Relaxed structures: SrCuO6I

A uniaxial stress strained SrCuO6I along [1-100]. Positive strain is tensile. Indices refer to the conventional cell of the ordered crystal (P312). The atoms and the rest of the lattice relaxed, so that the only stress is the imposed one.

SrCuO6I (P312), spin-polarized, relaxed in r2SCAN+D4 (our DFT code):
{"group": "P312", "cell": {"a": 5.109, "c": 5.371}, "sites": [["Cu", "1d", "1/3", "2/3", 0.5], ["I", "1f", "2/3", "1/3", 0.5], ["O", "6l", 0.3841, 0.0148, 0.7001], ["Sr", "1a", 0, 0, 0]]}

SrCuO6I (P312), spin-polarized, relaxed in HISS (our DFT code):
{"group": "P312", "cell": {"a": 5.064, "c": 5.395}, "sites": [["Cu", "1d", "1/3", "2/3", 0.5], ["I", "1f", "2/3", "1/3", 0.5], ["O", "6l", 0.3847, 0.0159, 0.6948], ["Sr", "1a", 0, 0, 0]]}

SrCuO6I (P312), spin-polarized, relaxed in AM05 (SIESTA) (doubtful):
{"group": "P312", "cell": {"a": 5.226, "c": 5.33}, "sites": [["Cu", "1d", "1/3", "2/3", 0.5], ["I", "1f", "2/3", "1/3", 0.5], ["O", "6l", 0.3887, 0.0075, 0.7111], ["Sr", "1a", 0, 0, 0]]}

SrCuO6I (P312), -0.75% uniaxial strain along [1-100], spin-polarized, relaxed in HSE06 (our DFT code):
{"group": "C2", "cell": {"a": 5.119, "b": 8.773, "c": 5.421, "beta": 90.21}, "sites": [["Cu", "2b", 0, 0.6674, 0.5], ["I", "2b", 0, 0.3331, 0.5], ["O", "4c", 0.1242, 0.4927, 0.6965], ["O", "4c", 0.1779, 0.1917, 0.6965], ["O", "4c", 0.202, 0.8157, 0.697], ["Sr", "2a", 0, 0.9995, 0]]}

SrCuO6I (P312), -0.75% uniaxial strain along [1-100], spin-polarized, relaxed in PBEsol (our DFT code):
{"group": "C2", "cell": {"a": 5.146, "b": 8.82, "c": 5.376, "beta": 90.22}, "sites": [["Cu", "2b", 0, 0.6674, 0.5], ["I", "2b", 0, 0.3331, 0.5], ["O", "4c", 0.1248, 0.4935, 0.7014], ["O", "4c", 0.179, 0.191, 0.7015], ["O", "4c", 0.2007, 0.8154, 0.702], ["Sr", "2a", 0, 0.9995, 0]]}

SrCuO6I (P312), -0.75% uniaxial strain along [1-100], spin-polarized, relaxed in r2SCAN (our DFT code):
{"group": "C2", "cell": {"a": 5.134, "b": 8.8, "c": 5.413, "beta": 90.24}, "sites": [["Cu", "2b", 0, 0.6674, 0.5], ["I", "2b", 0, 0.3331, 0.5], ["O", "4c", 0.1246, 0.4929, 0.6986], ["O", "4c", 0.1784, 0.1914, 0.6986], ["O", "4c", 0.2016, 0.8156, 0.6992], ["Sr", "2a", 0, 0.9995, 0]]}

SrCuO6I (P312), -0.75% uniaxial strain along [1-100], spin-polarized, relaxed in r2SCAN+D4 (our DFT code):
{"group": "C2", "cell": {"a": 5.125, "b": 8.783, "c": 5.383, "beta": 90.24}, "sites": [["Cu", "2b", 0, 0.6674, 0.5], ["I", "2b", 0, 0.3331, 0.5], ["O", "4c", 0.1246, 0.4931, 0.6996], ["O", "4c", 0.1786, 0.1914, 0.6997], ["O", "4c", 0.2015, 0.8155, 0.7002], ["Sr", "2a", 0, 0.9995, 0]]}

SrCuO6I (P312), -0.75% uniaxial strain along [1-100], spin-polarized, relaxed in HISS (our DFT code):
{"group": "C2", "cell": {"a": 5.079, "b": 8.706, "c": 5.406, "beta": 90.21}, "sites": [["Cu", "2b", 0, 0.6673, 0.5], ["I", "2b", 0, 0.3331, 0.5], ["O", "4c", 0.1244, 0.4925, 0.6945], ["O", "4c", 0.1776, 0.1917, 0.6945], ["O", "4c", 0.2021, 0.8158, 0.695], ["Sr", "2a", 0, 0.9996, 0]]}

SrCuO6I (P312), -0.75% uniaxial strain along [1-100], spin-polarized, relaxed in AM05 (SIESTA):
{"group": "C2", "cell": {"a": 5.231, "b": 8.983, "c": 5.364, "beta": 90.19}, "sites": [["Cu", "2b", 0, 0.6673, 0.5], ["I", "2b", 0, 0.3331, 0.5], ["O", "4c", 0.1216, 0.4963, 0.708], ["O", "4c", 0.1849, 0.1914, 0.7082], ["O", "4c", 0.1978, 0.8122, 0.7088], ["Sr", "2a", 0, 0.9996, 0]]}

SrCuO6I (P312), +0.75% uniaxial strain along [1-100], spin-polarized, relaxed in HSE06 (our DFT code):
{"group": "C2", "cell": {"a": 5.09, "b": 8.906, "c": 5.399, "beta": 90.21}, "sites": [["Cu", "2b", 0, 0.334, 0.5], ["I", "2b", 0, 0.6664, 0.5], ["O", "4c", 0.1219, 0.5083, 0.3027], ["O", "4c", 0.1756, 0.8069, 0.3028], ["O", "4c", 0.1984, 0.1848, 0.3032], ["Sr", "2a", 0, 0.9995, 0]]}

SrCuO6I (P312), +0.75% uniaxial strain along [1-100], spin-polarized, relaxed in PBEsol (our DFT code):
{"group": "C2", "cell": {"a": 5.115, "b": 8.953, "c": 5.354, "beta": 90.23}, "sites": [["Cu", "2b", 0, 0.3341, 0.5], ["I", "2b", 0, 0.6665, 0.5], ["O", "4c", 0.1222, 0.5074, 0.2977], ["O", "4c", 0.1765, 0.8076, 0.2977], ["O", "4c", 0.1967, 0.185, 0.2983], ["Sr", "2a", 0, 0.9995, 0]]}

SrCuO6I (P312), +0.75% uniaxial strain along [1-100], spin-polarized, relaxed in r2SCAN (our DFT code):
{"group": "C2", "cell": {"a": 5.104, "b": 8.933, "c": 5.39, "beta": 90.24}, "sites": [["Cu", "2b", 0, 0.334, 0.5], ["I", "2b", 0, 0.6664, 0.5], ["O", "4c", 0.122, 0.508, 0.3005], ["O", "4c", 0.1758, 0.8072, 0.3006], ["O", "4c", 0.1977, 0.1848, 0.3011], ["Sr", "2a", 0, 0.9995, 0]]}

SrCuO6I (P312), +0.75% uniaxial strain along [1-100], spin-polarized, relaxed in r2SCAN+D4 (our DFT code):
{"group": "C2", "cell": {"a": 5.094, "b": 8.916, "c": 5.36, "beta": 90.24}, "sites": [["Cu", "2b", 0, 0.334, 0.5], ["I", "2b", 0, 0.6664, 0.5], ["O", "4c", 0.1219, 0.5078, 0.2995], ["O", "4c", 0.176, 0.8073, 0.2995], ["O", "4c", 0.1975, 0.1849, 0.3], ["Sr", "2a", 0, 0.9995, 0]]}

SrCuO6I (P312), +0.75% uniaxial strain along [1-100], spin-polarized, relaxed in HISS (our DFT code):
{"group": "C2", "cell": {"a": 5.05, "b": 8.837, "c": 5.384, "beta": 90.21}, "sites": [["Cu", "2b", 0, 0.3339, 0.5], ["I", "2b", 0, 0.6664, 0.5], ["O", "4c", 0.1221, 0.5084, 0.3048], ["O", "4c", 0.1754, 0.8069, 0.3048], ["O", "4c", 0.1985, 0.1847, 0.3052], ["Sr", "2a", 0, 0.9996, 0]]}

SrCuO6I (P312), +0.75% uniaxial strain along [1-100], spin-polarized, relaxed in AM05 (SIESTA):
{"group": "C2", "cell": {"a": 5.195, "b": 9.119, "c": 5.341, "beta": 90.3}, "sites": [["Cu", "2b", 0, 0.3343, 0.5], ["I", "2b", 0, 0.6664, 0.5], ["O", "4c", 0.1182, 0.5046, 0.2907], ["O", "4c", 0.182, 0.8074, 0.291], ["O", "4c", 0.1931, 0.188, 0.2918], ["Sr", "2a", 0, 0.9994, 0]]}

SrCuO6I (P312), +1.5% uniaxial strain along [1-100], spin-polarized, relaxed in HSE06 (our DFT code) (doubtful: two programs disagree under PBEsol):
{"group": "C2", "cell": {"a": 5.076, "b": 8.972, "c": 5.388, "beta": 90.42}, "sites": [["Cu", "2b", 0, 0.3345, 0.5], ["I", "2b", 0, 0.6662, 0.5], ["O", "4c", 0.1207, 0.5088, 0.3023], ["O", "4c", 0.1745, 0.8063, 0.3024], ["O", "4c", 0.1967, 0.185, 0.3032], ["Sr", "2a", 0, 0.9991, 0]]}

SrCuO6I (P312), +1.5% uniaxial strain along [1-100], spin-polarized, relaxed in PBEsol (our DFT code) (doubtful: two programs disagree under PBEsol):
{"group": "C2", "cell": {"a": 5.099, "b": 9.02, "c": 5.342, "beta": 90.46}, "sites": [["Cu", "2b", 0, 0.3347, 0.5], ["I", "2b", 0, 0.6663, 0.5], ["O", "4c", 0.1208, 0.5079, 0.2972], ["O", "4c", 0.1753, 0.807, 0.2974], ["O", "4c", 0.1948, 0.1851, 0.2984], ["Sr", "2a", 0, 0.999, 0]]}

SrCuO6I (P312), +1.5% uniaxial strain along [1-100], spin-polarized, relaxed in r2SCAN (our DFT code) (doubtful: two programs disagree under PBEsol):
{"group": "C2", "cell": {"a": 5.088, "b": 8.999, "c": 5.379, "beta": 90.47}, "sites": [["Cu", "2b", 0, 0.3347, 0.5], ["I", "2b", 0, 0.6662, 0.5], ["O", "4c", 0.1206, 0.5085, 0.3], ["O", "4c", 0.1746, 0.8065, 0.3002], ["O", "4c", 0.1958, 0.185, 0.3011], ["Sr", "2a", 0, 0.999, 0]]}

SrCuO6I (P312), +1.5% uniaxial strain along [1-100], spin-polarized, relaxed in r2SCAN+D4 (our DFT code):
{"group": "C2", "cell": {"a": 5.078, "b": 8.982, "c": 5.348, "beta": 90.48}, "sites": [["Cu", "2b", 0, 0.3347, 0.5], ["I", "2b", 0, 0.6662, 0.5], ["O", "4c", 0.1205, 0.5083, 0.299], ["O", "4c", 0.1747, 0.8066, 0.2991], ["O", "4c", 0.1955, 0.1851, 0.3001], ["Sr", "2a", 0, 0.999, 0]]}

SrCuO6I (P312), +1.5% uniaxial strain along [1-100], spin-polarized, relaxed in HISS (our DFT code):
{"group": "C2", "cell": {"a": 5.035, "b": 8.903, "c": 5.373, "beta": 90.43}, "sites": [["Cu", "2b", 0, 0.3345, 0.5], ["I", "2b", 0, 0.6662, 0.5], ["O", "4c", 0.1209, 0.5089, 0.3044], ["O", "4c", 0.1742, 0.8063, 0.3044], ["O", "4c", 0.1967, 0.1849, 0.3053], ["Sr", "2a", 0, 0.9991, 0]]}

SrCuO6I (P312), +1.5% uniaxial strain along [1-100], spin-polarized, relaxed in AM05 (SIESTA) (doubtful):
{"group": "C2", "cell": {"a": 5.165, "b": 9.187, "c": 5.322, "beta": 91.06}, "sites": [["Cu", "2b", 0, 0.3313, 0.5], ["I", "2b", 0, 0.664, 0.5], ["O", "4c", 0.1171, 0.5065, 0.2884], ["O", "4c", 0.19, 0.8064, 0.2963], ["O", "4c", 0.1985, 0.1913, 0.2815], ["Sr", "2a", 0, 0.9964, 0]]}

SrCuO6I (P312), +1.5% uniaxial strain along [1-100], other dimensions held, spin-polarized, relaxed in HSE06 (our DFT code) (doubtful: two programs disagree under PBEsol):
{"group": "C2", "cell": {"a": 5.104, "b": 8.972, "c": 5.41, "beta": 90.0}, "sites": [["Cu", "2b", 0, 0.6658, 0.5], ["I", "2b", 0, 0.3336, 0.5], ["O", "4c", 0.1218, 0.4912, 0.6967], ["O", "4c", 0.176, 0.1936, 0.6968], ["O", "4c", 0.1992, 0.8151, 0.6961], ["Sr", "2a", 0, 0.0006, 0]]}

SrCuO6I (P312), +1.5% uniaxial strain along [1-100], other dimensions held, spin-polarized, relaxed in PBEsol (our DFT code) (doubtful: two programs disagree under PBEsol):
{"group": "C2", "cell": {"a": 5.131, "b": 9.02, "c": 5.365, "beta": 90.0}, "sites": [["Cu", "2b", 0, 0.6657, 0.5], ["I", "2b", 0, 0.3336, 0.5], ["O", "4c", 0.1222, 0.4921, 0.7017], ["O", "4c", 0.1769, 0.1929, 0.7018], ["O", "4c", 0.1976, 0.815, 0.7009], ["Sr", "2a", 0, 0.0007, 0]]}

SrCuO6I (P312), +1.5% uniaxial strain along [1-100], other dimensions held, spin-polarized, relaxed in r2SCAN (our DFT code) (doubtful: two programs disagree under PBEsol):
{"group": "C2", "cell": {"a": 5.119, "b": 8.999, "c": 5.402, "beta": 90.0}, "sites": [["Cu", "2b", 0, 0.6658, 0.5], ["I", "2b", 0, 0.3336, 0.5], ["O", "4c", 0.122, 0.4915, 0.6989], ["O", "4c", 0.1762, 0.1933, 0.699], ["O", "4c", 0.1986, 0.8151, 0.6982], ["Sr", "2a", 0, 0.0007, 0]]}

SrCuO6I (P312), +1.5% uniaxial strain along [1-100], other dimensions held, spin-polarized, relaxed in r2SCAN+D4 (our DFT code):
{"group": "C2", "cell": {"a": 5.109, "b": 8.982, "c": 5.371, "beta": 90.0}, "sites": [["Cu", "2b", 0, 0.6657, 0.5], ["I", "2b", 0, 0.3336, 0.5], ["O", "4c", 0.122, 0.4917, 0.6999], ["O", "4c", 0.1764, 0.1933, 0.7], ["O", "4c", 0.1983, 0.8151, 0.6992], ["Sr", "2a", 0, 0.0007, 0]]}

SrCuO6I (P312), +1.5% uniaxial strain along [1-100], other dimensions held, spin-polarized, relaxed in HISS (our DFT code):
{"group": "C2", "cell": {"a": 5.064, "b": 8.903, "c": 5.395, "beta": 90.0}, "sites": [["Cu", "2b", 0, 0.6658, 0.5], ["I", "2b", 0, 0.3336, 0.5], ["O", "4c", 0.122, 0.4911, 0.6946], ["O", "4c", 0.1757, 0.1937, 0.6947], ["O", "4c", 0.1993, 0.8152, 0.694], ["Sr", "2a", 0, 0.0006, 0]]}

SrCuO6I (P312), +1.5% uniaxial strain along [1-100], other dimensions held, spin-polarized, relaxed in AM05 (SIESTA) (doubtful):
{"group": "C2", "cell": {"a": 5.226, "b": 9.187, "c": 5.329, "beta": 90.0}, "sites": [["Cu", "2b", 0, 0.6665, 0.5], ["I", "2b", 0, 0.334, 0.5], ["O", "4c", 0.1147, 0.4949, 0.7111], ["O", "4c", 0.1876, 0.1949, 0.7092], ["O", "4c", 0.1985, 0.8094, 0.7119], ["Sr", "2a", 0, 0.0013, 0]]}
